Relaxed structures: Ba2Zn7Al

The amount of Au in Ba2Zn7Al was varied, by putting it in place of one Zn atom (site 4 of 5) in cells of 20 and 10 atoms. In each cell the atoms and the lattice relaxed.

Ba2Zn7Al (P-4m2), relaxed in PBEsol:
{"group": "P-4m2", "cell": {"a": 4.43, "c": 10.803}, "sites": [["Al", "1d", 0, 0, 0.5], ["Ba", "2g", 0, 0.5, 0.2458], ["Zn", "1a", 0, 0, 0], ["Zn", "1b", 0.5, 0.5, 0], ["Zn", "1c", 0.5, 0.5, 0.5], ["Zn", "2g", 0, 0.5, 0.6286], ["Zn", "2g", 0, 0.5, 0.878]]}

Ba2Zn7Al (P-4m2), relaxed in r2SCAN+SOC:
{"group": "P-4m2", "cell": {"a": 4.463, "c": 11.085}, "sites": [["Al", "1d", 0, 0, 0.5], ["Ba", "2g", 0, 0.5, 0.2466], ["Zn", "1a", 0, 0, 0], ["Zn", "1b", 0.5, 0.5, 0], ["Zn", "1c", 0.5, 0.5, 0.5], ["Zn", "2g", 0, 0.5, 0.624], ["Zn", "2g", 0, 0.5, 0.8828]]}

Ba2Zn7Al (P-4m2), relaxed in HSEsol:
{"group": "P-4m2", "cell": {"a": 4.467, "c": 10.959}, "sites": [["Al", "1d", 0, 0, 0.5], ["Ba", "2g", 0, 0.5, 0.2471], ["Zn", "1a", 0, 0, 0], ["Zn", "1b", 0.5, 0.5, 0], ["Zn", "1c", 0.5, 0.5, 0.5], ["Zn", "2g", 0, 0.5, 0.6271], ["Zn", "2g", 0, 0.5, 0.8792]]}

Ba2Zn7Al (P-4m2), relaxed in HSE06:
{"group": "P-4m2", "cell": {"a": 4.509, "c": 11.286}, "sites": [["Al", "1d", 0, 0, 0.5], ["Ba", "2g", 0, 0.5, 0.249], ["Zn", "1a", 0, 0, 0], ["Zn", "1b", 0.5, 0.5, 0], ["Zn", "1c", 0.5, 0.5, 0.5], ["Zn", "2g", 0, 0.5, 0.6256], ["Zn", "2g", 0, 0.5, 0.877]]}

Au substituting for Zn (site 4 of 5) in Ba2Zn7Al (P-4m2), 7.14% Au, relaxed in r2SCAN:
20
Lattice="-4.4689 4.4562 0 -4.4689 -4.4562 0 4.4689 0 11.1125" pbc="T T T"
Zn -4.469 0.01 0.004
Zn -6.694 2.228 0.004
Zn -2.244 2.228 0.004
Zn -4.469 4.447 0.004
Zn -6.703 0 1.325
Zn -2.234 0 1.325
Ba -4.469 2.228 2.729
Ba -4.469 -2.228 2.789
Zn -6.703 0 4.19
Zn -2.234 0 4.19
Zn -2.123 -2.228 5.532
Zn -2.346 2.228 5.532
Al -4.469 0.046 5.562
Al 0 -0.046 5.562
Au 0 2.228 6.852
Zn 0 -2.228 7.013
Ba -2.234 0 8.358
Ba 2.234 0 8.358
Zn 0 -2.228 9.81
Zn 0 2.228 9.756

Au substituting for Zn (site 4 of 5) in Ba2Zn7Al (P-4m2), 7.14% Au, relaxed in PBEsol:
20
Lattice="-4.4378 4.424 0 -4.4378 -4.424 0 4.4378 0 10.8328" pbc="T T T"
Zn -2.216 -2.212 0.009
Zn -4.438 0.003 0.01
Zn 0 -0.003 0.01
Zn -2.222 2.212 0.009
Zn -6.657 0 1.345
Zn -2.219 0 1.345
Ba -4.438 2.212 2.65
Ba -4.438 -2.212 2.718
Zn -6.657 0 4.032
Zn -2.219 0 4.032
Zn -2.121 -2.212 5.391
Al -4.438 0.04 5.416
Al 0 -0.04 5.416
Zn -2.317 2.212 5.391
Au 0 2.212 6.725
Zn 0 -2.212 6.863
Ba -2.219 0 8.155
Ba 2.219 0 8.155
Zn 0 -2.212 9.522
Zn 0 2.212 9.47

Au substituting for Zn (site 4 of 5) in Ba2Zn7Al (P-4m2), 7.14% Au, relaxed in r2SCAN+SOC (doubtful: this method may have relaxed the cell to another structure than the given one):
20
Lattice="-4.4481 4.4431 0 -4.4481 -4.4431 0 4.4481 0 11.3552" pbc="T T T"
Zn -6.486 2.222 0.045
Zn -2.41 2.222 0.045
Zn -4.448 0.191 0.051
Zn -4.448 4.252 0.051
Zn -6.672 0 1.354
Zn -2.224 0 1.354
Ba -4.448 -2.222 2.736
Ba -4.448 2.222 2.916
Zn -6.672 0 4.264
Zn -2.224 0 4.264
Zn -2.335 -2.222 5.598
Al -4.448 -0.158 5.65
Al 0 0.158 5.65
Zn -2.113 2.222 5.598
Zn 0 -2.222 6.697
Au 0 2.222 7.192
Ba -2.224 0 8.544
Ba 2.224 0 8.544
Zn 0 2.222 9.835
Zn 0 -2.222 10.455

Au substituting for Zn (site 4 of 5) in Ba2Zn7Al (P-4m2), 7.14% Au, relaxed in HSEsol:
20
Lattice="-4.4655 4.4579 0 -4.4655 -4.4579 0 4.4655 0 11.0031" pbc="T T T"
Zn -4.465 0.063 0.005
Zn -6.637 2.229 0.006
Zn -2.294 2.229 0.006
Zn -4.465 4.395 0.005
Zn -6.698 0 1.349
Zn -2.233 0 1.349
Ba -4.465 -2.229 2.749
Ba -4.465 2.229 2.748
Zn -6.698 0 4.121
Zn -2.233 0 4.121
Zn -2.153 -2.229 5.487
Al -4.465 0.023 5.512
Al 0 -0.023 5.512
Zn -2.313 2.229 5.487
Au 0 2.229 6.806
Zn 0 -2.229 6.953
Ba -2.233 0 8.262
Ba 2.233 0 8.262
Zn 0 2.229 9.542
Zn 0 -2.229 9.743

Au substituting for Zn (site 4 of 5) in Ba2Zn7Al (P-4m2), 7.14% Au, relaxed in HSE06:
20
Lattice="-4.5337 4.5234 0 -4.5337 -4.5234 0 4.5337 0 11.1832" pbc="T T T"
Zn -4.534 0.065 0.006
Zn -6.736 2.262 0.004
Zn -2.332 2.262 0.004
Zn -4.534 4.458 0.006
Zn -6.8 0 1.375
Zn -2.267 0 1.375
Ba -4.534 -2.262 2.8
Ba -4.534 2.262 2.811
Zn -6.8 0 4.205
Zn -2.267 0 4.205
Zn -2.201 -2.262 5.578
Al -4.534 0.007 5.605
Al 0 -0.007 5.605
Zn -2.332 2.262 5.578
Au 0 2.262 6.92
Zn 0 -2.262 7.034
Ba -2.267 0 8.385
Ba 2.267 0 8.385
Zn 0 2.262 9.69
Zn 0 -2.262 9.896

Au substituting for Zn (site 4 of 5) in Ba2Zn7Al (P-4m2), 14.3% Au, relaxed in r2SCAN:
10
Lattice="4.5075 0 0 0 4.4818 0 0 0 10.9874" pbc="T T T"
Zn 0 0 0.016
Zn 2.254 2.241 0.02
Zn 2.254 0 1.306
Ba 0 2.241 2.728
Zn 2.254 0 4.139
Zn 2.254 2.241 5.417
Al 0 0 5.494
Au 0 2.241 6.86
Ba 2.254 0 8.271
Zn 0 2.241 9.699

Au substituting for Zn (site 4 of 5) in Ba2Zn7Al (P-4m2), 14.3% Au, relaxed in PBEsol:
10
Lattice="4.4956 0 0 0 4.465 0 0 0 10.6255" pbc="T T T"
Zn 0 0 0.025
Zn 2.248 2.233 0.03
Zn 2.248 0 1.314
Ba 0 2.233 2.635
Zn 2.248 0 3.942
Zn 2.248 2.233 5.241
Al 0 0 5.303
Au 0 2.233 6.659
Ba 2.248 0 8.004
Zn 0 2.233 9.349

Au substituting for Zn (site 4 of 5) in Ba2Zn7Al (P-4m2), 14.3% Au, relaxed in r2SCAN+SOC:
10
Lattice="4.5138 0 0 0 4.4829 0 0 0 10.9248" pbc="T T T"
Zn 0 0 0.014
Zn 2.257 2.241 0.02
Zn 2.257 0 1.306
Ba 0 2.241 2.717
Zn 2.257 0 4.105
Zn 2.257 2.241 5.402
Al 0 0 5.471
Au 0 2.241 6.818
Ba 2.257 0 8.221
Zn 0 2.241 9.625

Au substituting for Zn (site 4 of 5) in Ba2Zn7Al (P-4m2), 14.3% Au, relaxed in HSEsol:
10
Lattice="4.5183 0 0 0 4.496 0 0 0 10.7806" pbc="T T T"
Zn 0 0 0.018
Zn 2.259 2.248 0.027
Zn 2.259 0 1.32
Ba 0 2.248 2.698
Zn 2.259 0 4.026
Zn 2.259 2.248 5.335
Al 0 0 5.398
Au 0 2.248 6.736
Ba 2.259 0 8.098
Zn 0 2.248 9.467

Au substituting for Zn (site 4 of 5) in Ba2Zn7Al (P-4m2), 14.3% Au, relaxed in HSE06:
10
Lattice="4.5729 0 0 0 4.5394 0 0 0 11.0527" pbc="T T T"
Zn 0 0 0.015
Zn 2.286 2.27 0.021
Zn 2.286 0 1.356
Ba 0 2.27 2.778
Zn 2.286 0 4.153
Al 0 0 5.545
Zn 2.286 2.27 5.474
Au 0 2.27 6.887
Ba 2.286 0 8.291
Zn 0 2.27 9.692
